Relaxed structures: CdS2

A uniaxial stress strained CdS2 along [111]. Positive strain is tensile. The atoms and the rest of the lattice relaxed, so that the only stress is the imposed one.

CdS2 (Pa-3), relaxed in PBEsol (VASP):
{"group": "Pa-3", "cell": {"a": 6.286}, "sites": [["Cd", "4a", 0, 0, 0], ["S", "8c", 0.0953, 0.5953, 0.9047]]}

CdS2 (Pa-3), relaxed in optB88-vdW (CP2K):
{"group": "Pa-3", "cell": {"a": 6.404}, "sites": [["Cd", "4a", 0, 0, 0], ["S", "8c", 0.0955, 0.5955, 0.9045]]}

CdS2 (Pa-3), +1% uniaxial strain along [111], relaxed in PBEsol (VASP):
{"group": "R-3", "cell": {"a": 8.86, "c": 10.996}, "sites": [["Cd", "3a", 0, 0, 0], ["Cd", "9e", 0, 0.5, 0], ["S", "6c", 0, 0, 0.4056], ["S", "18f", 0.0389, 0.2695, 0.8644]]}

CdS2 (Pa-3), +1% uniaxial strain along [111], relaxed in optB88-vdW (CP2K):
{"group": "R-3", "cell": {"a": 9.028, "c": 11.203}, "sites": [["Cd", "3a", 0, 0, 0], ["Cd", "9e", 0, 0.5, 0], ["S", "6c", 0, 0, 0.4053], ["S", "18f", 0.0386, 0.2694, 0.8645]]}

CdS2 (Pa-3), +2% uniaxial strain along [111], relaxed in PBEsol (VASP):
{"group": "R-3", "cell": {"a": 8.832, "c": 11.105}, "sites": [["Cd", "3a", 0, 0, 0], ["Cd", "9e", 0, 0.5, 0], ["S", "6c", 0, 0, 0.4065], ["S", "18f", 0.0383, 0.2692, 0.8638]]}

CdS2 (Pa-3), +2% uniaxial strain along [111], relaxed in optB88-vdW (CP2K):
{"group": "R-3", "cell": {"a": 9.0, "c": 11.314}, "sites": [["Cd", "3a", 0, 0, 0], ["Cd", "9e", 0, 0.5, 0], ["S", "6c", 0, 0, 0.4062], ["S", "18f", 0.038, 0.2691, 0.8639]]}

CdS2 (Pa-3), +3% uniaxial strain along [111], relaxed in PBEsol (VASP):
{"group": "R-3", "cell": {"a": 8.804, "c": 11.214}, "sites": [["Cd", "3a", 0, 0, 0], ["Cd", "9e", 0, 0.5, 0], ["S", "6c", 0, 0, 0.4074], ["S", "18f", 0.0377, 0.269, 0.8632]]}

CdS2 (Pa-3), +3% uniaxial strain along [111], relaxed in optB88-vdW (CP2K):
{"group": "R-3", "cell": {"a": 8.973, "c": 11.425}, "sites": [["Cd", "3a", 0, 0, 0], ["Cd", "9e", 0, 0.5, 0], ["S", "6c", 0, 0, 0.4071], ["S", "18f", 0.0375, 0.2689, 0.8634]]}

CdS2 (Pa-3), +3% uniaxial strain along [111], other dimensions held, relaxed in PBEsol (VASP):
{"group": "R-3", "cell": {"a": 8.889, "c": 11.214}, "sites": [["Cd", "3a", 0, 0, 0], ["Cd", "9e", 0, 0.5, 0], ["S", "6c", 0, 0, 0.4072], ["S", "18f", 0.0388, 0.2695, 0.8635]]}

CdS2 (Pa-3), +3% uniaxial strain along [111], other dimensions held, relaxed in optB88-vdW (CP2K):
{"group": "R-3", "cell": {"a": 9.057, "c": 11.425}, "sites": [["Cd", "3a", 0, 0, 0], ["Cd", "9e", 0, 0.5, 0], ["S", "6c", 0, 0, 0.4069], ["S", "18f", 0.0385, 0.2694, 0.8637]]}
